Relaxed structures: In2AsSb

In In2AsSb, one Sb atom in 6 (site 3 of 3) was replaced by Si, P or Sn. All runs used one cell of 24 atoms, in which the atoms and the lattice relaxed.

Si substituting for Sb (site 3 of 3) in In2AsSb (Pm), 1 in 6, relaxed in r2SCAN:
24
Lattice="6.2813 -4.4317 0.0078 -6.2813 -4.4317 -0.0078 -0.0165 4.4317 -13.3729" pbc="T T T"
Sb 0.004 -4.395 -13.351
Sb 0.004 -0.037 -13.351
In -1.661 2.216 -13.25
As -3.135 -2.216 -11.124
As 3.133 -2.216 -11.053
In -4.641 -0.006 -11.052
In 1.64 0.006 -11.044
In -1.502 -2.216 -9.047
In 4.777 -2.216 -8.986
As 0.002 -4.432 -8.942
As 0.002 0 -8.942
In 1.421 -4.424 -6.697
Sb -3.127 -2.216 -6.736
Sb 3.173 -2.216 -6.662
In 1.421 -0.008 -6.697
As -0.016 -4.453 -4.475
In -1.46 -2.216 -4.451
As -0.016 0.021 -4.475
In 4.717 -2.216 -4.273
In -4.698 -4.589 -2.362
In 1.584 -4.274 -2.354
Sb -3.181 -2.216 -2.231
Si 3.13 -2.216 -2.235
In -1.787 -6.648 -0.059

Si substituting for Sb (site 3 of 3) in In2AsSb (Pm), 1 in 6, relaxed in PBEsol:
24
Lattice="6.2479 -4.4142 0.0061 -6.2479 -4.4142 -0.0061 -0.0129 4.4142 -13.3199" pbc="T T T"
Sb 0.008 -4.372 -13.303
Sb 0.008 -0.042 -13.303
In -1.644 2.207 -13.196
As -3.117 -2.207 -11.08
As 3.118 -2.207 -11.013
In -4.613 -0.005 -11.008
In 1.635 0.005 -11.001
In -1.49 -2.207 -9.007
In 4.756 -2.207 -8.952
As 0.004 -4.414 -8.907
As 0.004 0 -8.907
In 1.416 -4.405 -6.671
Sb -3.108 -2.207 -6.706
In 1.416 -0.009 -6.671
Sb 3.161 -2.207 -6.636
As -0.016 -4.437 -4.457
As -0.016 0.023 -4.457
In -1.451 -2.207 -4.429
In 4.693 -2.207 -4.258
In -4.675 -4.571 -2.351
In 1.573 -4.257 -2.345
Sb -3.166 -2.207 -2.218
Si 3.115 -2.207 -2.227
In -1.781 -6.621 -0.054

P substituting for Sb (site 3 of 3) in In2AsSb (Pm), 1 in 6, relaxed in r2SCAN:
24
Lattice="6.2782 -4.439 -0.0004 -6.2782 -4.439 0.0004 0.0007 4.439 -13.3174" pbc="T T T"
Sb 0.012 -4.433 -13.302
Sb 0.012 -0.006 -13.302
In -1.666 2.22 -13.156
As -3.138 -2.22 -11.132
As 3.129 -2.22 -10.978
In -4.632 0 -10.985
In 1.646 0 -10.985
In -1.489 -2.22 -9.049
As 0 -4.438 -8.902
In 4.788 -2.22 -8.918
As 0 -0.001 -8.902
In 1.44 -4.445 -6.667
Sb -3.125 -2.22 -6.745
In 1.44 0.006 -6.667
Sb 3.149 -2.22 -6.607
In -1.462 -2.22 -4.466
As -0.008 -4.445 -4.439
As -0.008 0.006 -4.439
In 4.75 -2.22 -4.271
In -4.682 -4.578 -2.331
In 1.596 -4.3 -2.331
Sb -3.144 -2.22 -2.227
P 3.134 -2.219 -2.248
In -1.734 -6.659 -0.077

P substituting for Sb (site 3 of 3) in In2AsSb (Pm), 1 in 6, relaxed in PBEsol:
24
Lattice="6.2481 -4.4191 -0.0004 -6.2481 -4.4191 0.0004 0.0008 4.4191 -13.2492" pbc="T T T"
Sb 0.013 -4.413 -13.236
Sb 0.013 -0.006 -13.236
In -1.657 2.21 -13.086
As -3.124 -2.21 -11.08
As 3.111 -2.21 -10.92
In -4.61 -0.001 -10.93
In 1.638 0.001 -10.93
In -1.481 -2.21 -9.006
As -0.001 -4.418 -8.856
In 4.766 -2.21 -8.87
As -0.001 -0.001 -8.856
Sb -3.109 -2.21 -6.712
In 1.434 -4.425 -6.632
Sb 3.135 -2.21 -6.57
In 1.434 0.006 -6.632
As -0.009 -4.425 -4.416
In -1.456 -2.21 -4.443
As -0.009 0.006 -4.416
In 4.728 -2.21 -4.246
In -4.657 -4.56 -2.319
In 1.591 -4.279 -2.32
Sb -3.131 -2.21 -2.213
P 3.119 -2.21 -2.236
In -1.723 -6.629 -0.081

Sn substituting for Sb (site 3 of 3) in In2AsSb (Pm), 1 in 6, relaxed in r2SCAN:
24
Lattice="6.409 -4.4023 0.0023 -6.409 -4.4023 -0.0023 -0.005 4.4023 -13.4757" pbc="T T T"
Sb 0.019 -4.375 -13.392
Sb 0.019 -0.028 -13.392
In -1.772 -2.201 -13.319
In -1.696 2.201 -13.333
As -3.192 -2.201 -11.09
As 3.216 -2.201 -11.148
In -4.707 -0.005 -11.101
In 1.702 0.005 -11.099
In -1.503 -2.201 -9.055
In 4.905 -2.201 -9.101
As 0.024 -4.402 -9.017
As 0.024 -0.001 -9.017
In 1.482 -4.388 -6.784
Sb -3.187 -2.201 -6.78
Sb 3.249 -2.201 -6.815
In 1.482 -0.015 -6.784
As -0.016 -4.412 -4.591
As -0.016 0.01 -4.591
In -1.506 -2.201 -4.511
In 4.867 -2.201 -4.489
In -4.957 -4.456 -2.382
In 1.452 -4.348 -2.379
Sb -3.211 -2.201 -2.252
Sn 3.251 -2.201 -2.236

Sn substituting for Sb (site 3 of 3) in In2AsSb (Pm), 1 in 6, relaxed in PBEsol:
24
Lattice="6.3882 -4.3755 0.0026 -6.3882 -4.3755 -0.0026 -0.0057 4.3755 -13.4196" pbc="T T T"
Sb 0.021 -4.345 -13.34
In -1.769 -2.188 -13.255
Sb 0.021 -0.031 -13.34
In -1.689 2.188 -13.279
As 3.207 -2.188 -11.104
In -4.692 -0.003 -11.058
In 1.696 0.003 -11.055
As -3.183 -2.188 -11.039
In 4.889 -2.188 -9.066
As 0.025 -4.375 -8.981
In -1.498 -2.188 -9.012
As 0.025 -0.001 -8.981
In 1.473 -4.36 -6.758
Sb 3.242 -2.188 -6.789
In 1.473 -0.015 -6.758
Sb -3.174 -2.188 -6.748
As -0.018 -4.387 -4.573
As -0.018 0.011 -4.573
In -1.503 -2.188 -4.487
In 4.848 -2.188 -4.473
In -4.943 -4.429 -2.373
In 1.445 -4.322 -2.371
Sb -3.202 -2.188 -2.239
Sn 3.244 -2.188 -2.223
